Relaxed structures: LaScRu2O6

In LaScRu2O6, every Sc atom was replaced by Al, Fe or Lu. Each began in the structure of LaScRu2O6, and the atoms and the lattice relaxed within its symmetry.

LaAlRu2O6 (R3), relaxed in PBEsol (GPAW):
{"group": "R3", "cell": {"a": 5.309, "c": 13.488}, "sites": [["Al", "3a", 0, 0, 0.6607], ["La", "3a", 0, 0, 0.8943], ["O", "9b", 0.04, 0.3342, 0.7353], ["O", "9b", 0.0938, 0.7536, 0.2489], ["Ru", "3a", 0, 0, 0.153], ["Ru", "3a", 0, 0, 0.3393]]}

LaLuRu2O6 (R3), spin-polarized, relaxed in PBEsol (GPAW):
{"group": "R3", "cell": {"a": 5.335, "c": 15.276}, "sites": [["La", "3a", 0, 0, 0.8639], ["Lu", "3a", 0, 0, 0.6588], ["O", "9b", 0.0119, 0.3451, 0.7453], ["O", "9b", 0.0379, 0.6109, 0.9151], ["Ru", "3a", 0, 0, 0.1518], ["Ru", "3a", 0, 0, 0.3441]]}

LaAlRu2O6 (R3), held on the lattice of LaScRu2O6, spin-polarized, relaxed in r2SCAN (VASP):
{"group": "R3", "cell": {"a": 5.375, "c": 14.686}, "sites": [["Al", "3a", 0, 0, 0.3406], ["La", "3a", 0, 0, 0.1245], ["O", "9b", 0.0405, 0.3466, 0.9301], ["O", "9b", 0.0917, 0.7539, 0.4121], ["Ru", "3a", 0, 0, 0.6582], ["Ru", "3a", 0, 0, 0.8501]]}

LaAlRu2O6 (R3), held on the lattice of LaScRu2O6, spin-polarized, relaxed in PBEsol (GPAW):
{"group": "R3", "cell": {"a": 5.277, "c": 14.882}, "sites": [["Al", "3a", 0, 0, 0.3403], ["La", "3a", 0, 0, 0.1295], ["O", "9b", 0.0335, 0.342, 0.9293], ["O", "9b", 0.0957, 0.7537, 0.412], ["Ru", "3a", 0, 0, 0.6574], ["Ru", "3a", 0, 0, 0.8491]]}
